Relaxed structures: HfZrGe2O8

One point defect at a time was put into HfZrGe2O8: O vacancy (site 1 of 2); Ge vacancy (site 1 of 2); Zr-on-Ge antisite (site 2 of 2). The perfect cell has 24 atoms. Its lattice was held, and the atoms relaxed.

A neutral O vacancy (site 1 of 2) in HfZrGe2O8 (I-4), 24-atom cell, relaxed in PBE (Quantum ESPRESSO):
23
Lattice="-2.4527 -2.4527 5.3303 2.4527 2.4527 5.3303 -4.9053 4.9053 0" pbc="T T T"
O -3.602 4.064 0.85
O -1.309 0.868 0.866
Ge -4.885 2.467 2.676
Ge -0.176 2.24 2.828
O -4.097 3.829 3.543
O -3.219 1.178 4.391
O -1.602 -1.063 4.459
O -1.594 3.793 4.465
O -3.348 6.037 4.491
Hf -4.861 0.034 5.33
Ge -2.413 2.464 5.335
Hf -4.866 4.823 5.423
O -1.055 1.601 6.099
O -3.721 3.298 6.22
O -3.78 0.88 7.065
O -1.146 4.054 7.1
O -3.763 5.75 7.14
O -1.091 -0.847 7.151
Zr -0.113 2.365 7.957
Zr -4.891 2.453 7.98
O -1.637 1.341 8.808
O -3.294 3.629 8.9
Ge -0.006 0.018 10.636
